Relaxed structures: Ba2RuPbO6

A uniaxial stress strained Ba2RuPbO6 along [100]. Positive strain is tensile. Indices refer to the conventional cell of the ordered crystal (P4/mmm). The atoms and the rest of the lattice relaxed, so that the only stress is the imposed one.

Ba2RuPbO6 (P4/mmm), spin-polarized, unstable to distortion according to a learned potential, relaxed in PBEsol (VASP):
{"group": "P4/mmm", "cell": {"a": 4.174, "c": 8.409}, "sites": [["Ba", "2g", 0, 0, 0.2639], ["O", "2e", 0, 0.5, 0.5], ["O", "2f", 0, 0.5, 0], ["O", "2h", 0.5, 0.5, 0.2721], ["Pb", "1c", 0.5, 0.5, 0], ["Ru", "1d", 0.5, 0.5, 0.5]]}

Ba2RuPbO6 (P4/mmm), +1.2% uniaxial strain along [100], spin-polarized, relaxed in PBEsol (VASP):
{"group": "Pmmm", "cell": {"a": 4.16, "b": 4.224, "c": 8.39}, "sites": [["Ba", "2q", 0, 0, 0.2639], ["O", "1b", 0.5, 0, 0], ["O", "1d", 0.5, 0, 0.5], ["O", "1e", 0, 0.5, 0], ["O", "1g", 0, 0.5, 0.5], ["O", "2t", 0.5, 0.5, 0.272], ["Pb", "1f", 0.5, 0.5, 0], ["Ru", "1h", 0.5, 0.5, 0.5]]}

Ba2RuPbO6 (P4/mmm), +2.4% uniaxial strain along [100], spin-polarized, relaxed in PBEsol (VASP):
{"group": "Pmmm", "cell": {"a": 4.146, "b": 4.274, "c": 8.371}, "sites": [["Ba", "2q", 0, 0, 0.2639], ["O", "1b", 0.5, 0, 0], ["O", "1d", 0.5, 0, 0.5], ["O", "1e", 0, 0.5, 0], ["O", "1g", 0, 0.5, 0.5], ["O", "2t", 0.5, 0.5, 0.2719], ["Pb", "1f", 0.5, 0.5, 0], ["Ru", "1h", 0.5, 0.5, 0.5]]}

Ba2RuPbO6 (P4/mmm), +3.6% uniaxial strain along [100], spin-polarized, relaxed in PBEsol (VASP):
{"group": "Pmmm", "cell": {"a": 4.132, "b": 4.324, "c": 8.352}, "sites": [["Ba", "2q", 0, 0, 0.2639], ["O", "1b", 0.5, 0, 0], ["O", "1d", 0.5, 0, 0.5], ["O", "1e", 0, 0.5, 0], ["O", "1g", 0, 0.5, 0.5], ["O", "2t", 0.5, 0.5, 0.2718], ["Pb", "1f", 0.5, 0.5, 0], ["Ru", "1h", 0.5, 0.5, 0.5]]}

Ba2RuPbO6 (P4/mmm), +3.6% uniaxial strain along [100], other dimensions held, spin-polarized, relaxed in PBEsol (VASP):
{"group": "Pmmm", "cell": {"a": 4.174, "b": 4.324, "c": 8.409}, "sites": [["Ba", "2q", 0, 0, 0.2642], ["O", "1b", 0.5, 0, 0], ["O", "1d", 0.5, 0, 0.5], ["O", "1e", 0, 0.5, 0], ["O", "1g", 0, 0.5, 0.5], ["O", "2t", 0.5, 0.5, 0.2729], ["Pb", "1f", 0.5, 0.5, 0], ["Ru", "1h", 0.5, 0.5, 0.5]]}
